Relaxed structures: FeCl3

In FeCl3, every Cl atom was replaced by Br or I. Each began in the structure of FeCl3, and the atoms and the lattice relaxed within its symmetry.

FeCl3 (P63/mcm), spin-polarized, relaxed in rev-vdW-DF2 (VASP):
{"group": "P6_3/mcm", "cell": {"a": 5.914, "c": 5.541}, "sites": [["Cl", "6g", 0, 0.3005, 0.25], ["Fe", "2b", 0, 0, 0]]}

FeI3 (P63/mcm), spin-polarized, relaxed in rev-vdW-DF2 (VASP):
{"group": "P6_3/mcm", "cell": {"a": 6.807, "c": 6.232}, "sites": [["Fe", "2b", 0, 0, 0], ["I", "6g", 0, 0.3084, 0.25]]}

FeBr3 (P63/mcm), held on the lattice of FeCl3, spin-polarized, relaxed in rev-vdW-DF2 (VASP):
{"group": "P6_3/mcm", "cell": {"a": 5.912, "c": 5.541}, "sites": [["Br", "6g", 0, 0.3265, 0.75], ["Fe", "2b", 0, 0, 0]]}
